Computed properties of Y6S3Te5Se (Cm)

Y6S3Te5Se was modelled from Bi2SSe2 (R3m) by replacing Bi by Y, then replacing 83.3% of the Se by Te in an ordered pattern.

Structure relaxed by r2SCAN+D3(BJ) in the program VASP. Also run on that structure: G0W0@r2SCAN (VASP).

Computing times, on virtual CPUs of a shared Intel Xeon server
Method | k-points | One run
r2SCAN+D3(BJ) (VASP) | 5×5×3 | not given
r2SCAN+D3(BJ) (GPAW) | 5×5×3 | 26 min on 8 CPUs
r2SCAN+rVV10 (VASP) | 5×5×3 | not given
HSE06+D3(BJ) (VASP) | 3×3×2 | not given
G0W0@r2SCAN (VASP) | 2×2×2 | not given
evGW0@r2SCAN (VASP) | 2×2×2 | not given
One run is the wall time to compute the 15-atom cell from scratch, at fixed geometry with those k-points, plus any analysis of its bands, orbitals and charges, which differs between methods.

The G0W0@r2SCAN gap is rough, as its basis and k-mesh aren't fully converged. Spin-orbit coupling is left out of the properties listed below, though the crystal holds Te. The formation energy's elemental references include the S8 molecule.

The crystal is monoclinic (Cm). Its primitive cell in extended XYZ format, in Å:
15
Lattice="-6.3401 -3.6604 -0.0001 -6.3401 3.6605 -0.0002 2.1132 -1.2201 -9.8649" pbc="T T T"
S -4.247 2.452 -4.789
S -2.114 -1.244 -4.793
S -6.32 -1.208 -4.793
Te -2.081 1.201 -1.59
Te -6.373 1.201 -1.588
Te -4.227 -2.403 -1.588
Te -6.34 1.221 -7.847
Te -4.227 -2.44 -7.847
Se -2.114 1.22 -7.842
Y -4.168 2.406 -9.793
Y -2.114 -1.152 -9.792
Y -6.399 -1.254 -9.793
Y -4.189 0.023 -5.829
Y -8.454 -0.043 -5.829
Y -0.036 0.021 -5.828

At 0 K, the machine-learned potential MACE-MPA-0+D3(BJ) finds no imaginary vibration in a supercell of 60 atoms. Its r2SCAN+D3(BJ) energy of mixing from Y2SSe2 and Y2STe2 in the R3m structure is +14 meV/atom.

Band gap (eV): r2SCAN+D3(BJ) gives 1.61, G0W0@r2SCAN gives 2.25
Formation energy (eV/atom): r2SCAN+D3(BJ) gives −1.922
Volume per atom (Å³): r2SCAN+D3(BJ) gives 30.53
Harmonic-mean hole mass (m_e): r2SCAN+D3(BJ) gives 0.61

In r2SCAN+D3(BJ) the gap is indirect; the valence edge is mainly Te p; the conduction edge is mainly Y d. The self-consistent evGW0@r2SCAN in the program VASP gives a band gap of 2.28 eV. The hybrid DD-PBE0 in the program VASP has no result, as it needs a permittivity, and no sound one was reached.